Computed properties of MgZn2NiO4 (Cmmm)

MgZn2NiO4 was modelled from Mg3NiO4 (Cmmm) by replacing 66.7% of the Mg by Zn in an ordered pattern.

Method
HSE06: hybrid DFT (our DFT code), gave the structure
r2SCAN: meta-GGA DFT (our DFT code), relaxed for itself
vdW-DF-cx+U+SOC: plane-wave DFT (VASP; U = 6.2 eV on Ni d, U = 7.5 eV on Zn d), at the HSE06 geometry

Computing times, on virtual CPUs of a shared Intel Xeon server
Method | k-points | One run
HSE06 (our DFT code) | 5×5×9 | 91 s on 4 CPUs
r2SCAN (our DFT code) | 5×5×9 | 95 s on 1 CPU
vdW-DF-cx+U+SOC (VASP) | 5×5×9 | not given
OFR2 (VASP) | 5×5×9 | not given
PBEsol+DMFT (w2dynamics) | 14×8×8 | not given
One run is the wall time to compute the 8-atom cell from scratch, at fixed geometry with those k-points, plus any analysis of its bands, orbitals and charges, which differs between methods. DMFT's k-points and times are for primitive cells, which can have fewer atoms, and one run covers its bands and all the iterations of its loop.

Bulk MgZn2NiO4 was computed with parallel spins. At its relaxed geometry under PBEsol, the lower of two antiparallel starts ends within 15 meV per magnetic atom, so the true order is left open.

Structure
The crystal is orthorhombic (Cmmm). Its primitive cell in extended XYZ format, in Å:
8
Lattice="2.9879 -4.2333 0 2.9879 4.2333 0 0 0 3.0001" pbc="T T T"
O 1.487 0 1.5
O 4.489 0 1.5
O 2.988 -2.119 0
O 2.988 2.119 0
Mg 0 0 0
Zn 1.494 2.117 1.5
Zn 1.494 -2.117 1.5
Ni 2.988 0 0

Mg has 6 O at 2.11 Å; Zn has 6 O at 2.12 Å; Ni has 6 O at 2.12 Å.

Stability
At 0 K, PBEsol in our DFT code finds no imaginary vibration at the zone centre.

Properties
Property | HSE06 | r2SCAN | vdW-DF-cx+U+SOC
Band gap (eV) | 3.32 | 2.02 | 2.48
Formation energy (eV/atom) | −1.773 | −1.790 | n/a
Spin moment per atom (μB) | 0.25 | 0.25 | 0.25
Volume per atom (Å³) | 9.49 | 9.46 | n/a
Bulk modulus (GPa) | 188 | 191 | n/a
Harmonic-mean electron mass (m_e) | n/a | 0.266 | n/a

Local-orbital LDA in the program CP2K disagrees on the band gap, giving 0.72 eV. PBEsol in our DFT code disagrees on the band gap, giving 1.00 eV. Dynamical mean-field theory (PBEsol+DMFT in w2dynamics; U = 8.9 eV and J = 0.93 eV on Ni d; a static U of 8 eV on O p) describes the paramagnet at 600 K. Such results depend on U and J, and a gap is typically 0.6 eV off. The paramagnet is an insulator, whose gap is set by a wide band with few states. It has a gap of about 3.7 eV and unscreened d moments of up to 1.9 μB.